Orthorhombic Zn3HgSe4 from first principles

This crystal was built from Cd3HgSe4 (Pmm2; itself made from CdSe by substitution) by replacing Cd by Zn.

Method
The geometry is from PBEsol (VASP, 450 eV cutoff) under symmetry constraints. Single-point runs followed with the hybrid HSE06 (VASP). Values from the machine-learned potential SevenNet-l3i5 and r2SCAN (VASP) follow a separate relaxation.

Computing times, on virtual CPUs of a shared AMD EPYC server
Method | k-points | One run
PBEsol (VASP) | 6×3×4 | 1.9 min on 1 CPU
r2SCAN (VASP) | 6×3×4 | 4.2 min on 2 CPUs
HSE06 (VASP) | 4×2×3 | 3.3 min on 16 CPUs
HSEsol (VASP) | 4×2×3 | 3.9 min on 16 CPUs
SevenNet-l3i5 | n/a | under 1 s on 1 CPU
One run is the wall time to compute the 8-atom cell from scratch, at fixed geometry with those k-points, plus any analysis of its bands, orbitals and charges, which differs between methods. Semilocal runs correct the energies, forces and stresses of HSE06 (VASP) and HSEsol (VASP) for a coarse k-mesh, and a single run's time leaves them out.

Spin-orbit coupling is left out of the properties listed below, though the crystal holds Hg. The HSE06 k-mesh is coarse, which can put its gap about 0.1 eV off.

Structure
The crystal is orthorhombic (Pmm2). Its primitive cell in POSCAR format:
Zn3HgSe4
1.0
4.0603 0 0
0 8.1533 0
0 0 5.7704
Se Zn Hg
4 3 1
Direct
0.5 0.7662 0.2374
0 0 0.7418
0.5 0.2338 0.2374
0 0.5 0.7876
0 0.7592 0.9996
0.5 0 0.5015
0 0.2408 0.9996
0.5 0.5 0.4953

Zn has 4 Se at 2.44 to 2.46 Å; Hg has 4 Se at 2.63 to 2.64 Å.

Properties
Property | PBEsol | HSE06 | SevenNet-l3i5 | r2SCAN
Band gap (eV) | 0.45 | 1.58 | n/a | 0.96
Formation energy (eV/atom) | −0.537 | n/a | −0.575 | −0.683
Volume per atom (Å³) | 23.88 | n/a | 25.32 | 24.26
Bulk modulus (GPa) | 61 | n/a | 52 | n/a
Harmonic-mean electron mass (m_e) | 0.049 | 0.111 | n/a | 0.090
Harmonic-mean hole mass (m_e) | n/a | n/a | n/a | 0.24
Shear modulus (GPa) | 24 | n/a | 19 | n/a
Debye temperature from elasticity (K) | 229 | n/a | 203 | n/a

In PBEsol the gap is direct; the valence edge is mainly Se p; the conduction edge is mainly Se s and Zn s. mBEEF in the program VASP has no result, as its relaxation didn't settle in 14 steps.

Stability
At 0 K, PBEsol finds no imaginary vibration at the zone centre.